Computed properties of CuAl2Se4 (P-42m)

The starting structure is a calculated one from the Alexandria database (agm003455130).

We optimised the atoms and lattice with plane-wave r2SCAN in our DFT code, keeping the symmetry. For comparison we relaxed it with PBEsol (our DFT code) and the machine-learned potential PET-OMAD-S.

Computing times, on virtual CPUs of a shared AMD EPYC server
Method | k-points | One run
r2SCAN (our DFT code) | 7×7×6 | 43 s on 1 CPU
r2SCAN (VASP) | 7×7×6 | not given
PBEsol (our DFT code) | 7×7×6 | 34 s on 1 CPU
LAK (VASP) | 7×7×6 | not given
mBEEF (VASP) | 7×7×6 | not given
PET-OMAD-S | n/a | under 1 s on 1 CPU
One run is the wall time to compute the 7-atom cell from scratch, at fixed geometry with those k-points, plus any analysis of its bands, orbitals and charges, which differs between methods.

The resistivity is only the part that phonons cause in a perfect, ordered crystal, by the Boltzmann equation with harmonic phonons and no thermal expansion. In tests, half of 74 compounds measured 1.1 to 2 times r2SCAN's value, or 1.2 to 2.1 times PBEsol's, in part from their defects. A quarter measured more, carbides often several times as much, and a few about a third less than was computed. The mean over directions is the inverse of the mean conductivity, and is near a polycrystal's value.

The crystal is tetragonal (P-42m). Its primitive cell in POSCAR format:
CuAl2Se4
1.0
5.2948 0 0
0 5.2948 0
0 0 5.8381
Al Cu Se
2 1 4
Direct
0.5 0 0.5
0 0.5 0.5
0 0 0
0.2611 0.2611 0.2435
0.2611 0.7389 0.7565
0.7389 0.7389 0.2435
0.7389 0.2611 0.7565

Method | Formation energy (eV/atom) | Volume per atom (Å³) | Resistivity from phonons at 300 K (mean over directions), in μΩ cm | Bulk modulus (GPa)
r2SCAN | −0.749 | 23.38 | n/a | n/a
PBEsol | −0.590 | 22.66 | 58.2 | 46
PET-OMAD-S | −0.598 | 22.58 | n/a | 45

It has no band gap in r2SCAN, and the states at the Fermi level are mainly Se p and Cu d. The hybrid HSE06 in the program VASP has no result, as it failed a test of convergence.

At 0 K, PBEsol finds no imaginary vibration in a supercell of 56 atoms, though PET-OMAD-S finds it unstable, with imaginary vibration in a supercell of 56 atoms (down to 26i cm⁻¹).